Crystal record: ErHf2Ga4 (I4/mmm)

This crystal was built from ErTi2Ga4 (I4/mmm) by replacing Ti by Hf.

PBEsol: plane-wave DFT (VASP), gave the structure
MACE-MPA-0: machine-learned potential, relaxed for itself
MS-B86bl: meta-GGA DFT (VASP), at the PBEsol geometry

Computing times, on virtual CPUs of a shared Intel Xeon server
Method | k-points | One run
PBEsol (VASP) | 9×9×9 | 10 min on 16 CPUs
MS-B86bl (VASP) | 9×9×9 | 50 min on 8 CPUs
MACE-MPA-0 | n/a | under 1 s on 1 CPU
One run is the wall time to compute the 7-atom cell from scratch, at fixed geometry with those k-points, plus any analysis of its bands, orbitals and charges, which differs between methods.

PBEsol: Without U the 4f levels lie too near the Fermi level. MS-B86bl: Without U the 4f levels lie too near the Fermi level. MS-B86bl is a meta-GGA “made simple”, meant for molecules on metals. The density of states is a broadened average over interpolated bands, and can be 20% or more from the value at the Fermi level itself. The spins were started parallel, and another order may lie lower.

The crystal is tetragonal (I4/mmm). Its primitive cell in JSON:
{"lattice_angstrom": [[-3.3898, 3.3898, 2.8863], [3.3898, -3.3898, 2.8863], [3.3898, 3.3898, -2.8863]], "species": ["Hf", "Hf", "Ga", "Ga", "Ga", "Ga", "Er"], "fractional": [[0.75, 0.25, 0.5], [0.25, 0.75, 0.5], [0.3051, 0.3051, 0.6102], [0.6949, 0.6949, 0.3898], [0.3051, 0.6949, 0.0], [0.6949, 0.3051, 0.0], [0.0, 0.0, 0.0]]}

Property | PBEsol | MACE-MPA-0 | MS-B86bl
Formation energy (eV/atom) | −0.515 | −0.533 | n/a
Spin moment per atom (μB) | 0.37 | n/a | 0.41
Volume per atom (Å³) | 18.95 | 19.34 | n/a
Density of states at E_F (states/eV per atom) | 1.59 | n/a | 1.16

It has no band gap in PBEsol, and the states at the Fermi level are mainly Er f and Hf d. OFR2 in the program VASP has no result, as it failed a test of convergence.

At 0 K, MACE-MPA-0 finds it unstable against strain.